Relaxed structures: In2HfCl2Br4

Films of In2HfCl2Br4 were cut with (001) or (110) faces. Each has the bulk's composition, and bare surfaces. Indices refer to the conventional cell of the ordered crystal (C2/m). The in-plane lattice was held at the bulk's, and all atoms relaxed.

In2HfCl2Br4 (C2/m), relaxed in PBEsol:
{"group": "C2/m", "cell": {"a": 12.226, "b": 7.322, "c": 7.498, "beta": 127.38}, "sites": [["Br", "8j", 0.0424, 0.2496, 0.8], ["Cl", "4i", 0.2423, 0, 0.3133], ["Hf", "2a", 0, 0, 0], ["In", "4i", 0.2427, 0, 0.744]]}

The (001) surface of In2HfCl2Br4 (C2/m), 11.9 Å film, relaxed in HSE06:
18
Lattice="7.4334 -0.0388 0 -3.541 6.5359 0 0 0 22.6913" pbc="T T F"
Cl 1.996 3.219 6.361
In 6.882 0.291 6.984
Br 3.607 0.084 7.089
Br 5.52 3.277 7.089
Hf 3.301 2.437 8.203
Br 1.124 1.594 9.454
Br 3.017 4.754 9.454
In -0.399 4.654 9.805
Cl 4.615 1.649 10.117
Cl -2.01 5.619 12.574
In 3.004 2.615 12.886
Br -0.412 2.514 13.238
Br 1.481 5.674 13.238
Hf -0.696 4.831 14.488
Br 2.539 0.648 15.603
Br 4.519 3.952 15.603
In 6.697 0.402 15.707
Cl 0.609 4.05 16.331

The (001) surface of In2HfCl2Br4 (C2/m), 11.9 Å film, relaxed in PBEsol:
18
Lattice="7.1251 -0.0011 0 -3.3622 6.282 0 0 0 22.6913" pbc="T T F"
Cl 1.805 3.186 6.494
In 6.621 0.301 7.139
Br 3.416 0.063 7.157
Br 5.319 3.239 7.157
Hf 3.142 2.385 8.286
Br 1.02 1.538 9.591
Br 2.888 4.656 9.591
In -0.438 4.53 9.878
Cl 4.498 1.573 10.155
Cl -1.965 5.445 12.537
In 2.971 2.488 12.813
Br -0.355 2.362 13.1
Br 1.512 5.48 13.1
Hf -0.609 4.633 14.405
Br 2.479 0.673 15.535
Br 4.339 3.778 15.535
In 6.399 0.434 15.552
Cl 0.728 3.832 16.197

The (001) surface of In2HfCl2Br4 (C2/m), 11.9 Å film, relaxed in r2SCAN:
18
Lattice="7.2635 0.0037 0 -3.4233 6.4063 0 0 0 22.6913" pbc="T T F"
Cl 1.942 3.192 6.429
In 6.826 0.266 7.042
Br 3.562 0.051 7.116
Br 5.475 3.245 7.116
Hf 3.274 2.394 8.242
Br 1.117 1.541 9.525
Br 3.008 4.698 9.525
In -0.404 4.597 9.867
Cl 4.614 1.591 10.137
Cl -2.027 5.57 12.554
In 2.99 2.564 12.824
Br -0.421 2.463 13.166
Br 1.47 5.62 13.166
Hf -0.688 4.767 14.45
In 6.448 0.493 15.649
Br 2.448 0.703 15.576
Br 4.375 3.92 15.576
Cl 0.645 3.969 16.262

The (110) surface of In2HfCl2Br4 (C2/m), 11.7 Å film, relaxed in HSE06:
18
Lattice="7.4336 -0.0873 0 -3.4376 6.6853 0 0 0 22.2614" pbc="T T F"
Br 1 6.335 6.43
Br -1.608 3.635 6.547
Cl 1.922 2.837 6.641
In -3.117 6.596 7.25
Hf 0.491 4.291 7.969
In 4.114 1.996 8.891
Cl -0.926 5.733 9.355
Br 2.571 4.929 9.469
Br 0 2.261 9.577
Br 4.989 3.82 12.685
Br 2.419 1.152 12.792
Cl 5.916 0.348 12.906
In 0.876 4.085 13.37
Hf 4.499 1.79 14.292
In -2.764 6.257 15.012
Cl 3.067 3.244 15.621
Br -0.836 2.533 15.714
Br 0.553 6.431 15.831

The (110) surface of In2HfCl2Br4 (C2/m), 11.7 Å film, relaxed in PBEsol:
18
Lattice="7.1251 0 0 -3.2197 6.4009 0 0 0 22.2614" pbc="T T F"
Br 0.925 6.138 6.597
Cl 1.88 2.666 6.844
Br -1.644 3.413 6.779
In -3 6.363 7.42
Hf 0.446 4.123 8.137
In 3.9 1.903 9.177
Cl -0.959 5.558 9.524
Br 2.501 4.804 9.631
Br 0.011 2.137 9.791
Br 4.842 3.777 12.47
Br 2.351 1.11 12.63
Cl 5.811 0.356 12.737
In 0.952 4.011 13.084
Hf 4.406 1.792 14.124
In -2.493 5.952 14.841
Cl 2.972 3.248 15.417
Br -0.629 2.501 15.483
Br 0.708 6.177 15.664

The (110) surface of In2HfCl2Br4 (C2/m), 11.7 Å film, relaxed in r2SCAN:
18
Lattice="7.2635 -0.0205 0 -3.3007 6.5298 0 0 0 22.2614" pbc="T T F"
Br 0.867 6.245 6.527
Br -1.621 3.429 6.713
Cl 1.948 2.79 6.783
In -3.021 6.48 7.331
Hf 0.462 4.208 8.074
In 3.982 1.974 9.174
Cl -0.999 5.601 9.475
Br 2.518 4.948 9.574
Br 0.079 2.185 9.735
Br 4.851 3.825 12.526
Br 2.412 1.063 12.687
Cl 5.928 0.409 12.786
In 0.947 4.037 13.087
Hf 4.468 1.802 14.187
In -2.614 6.081 14.93
Br -0.713 2.602 15.549
Cl 2.981 3.22 15.479
Br 0.762 6.296 15.734
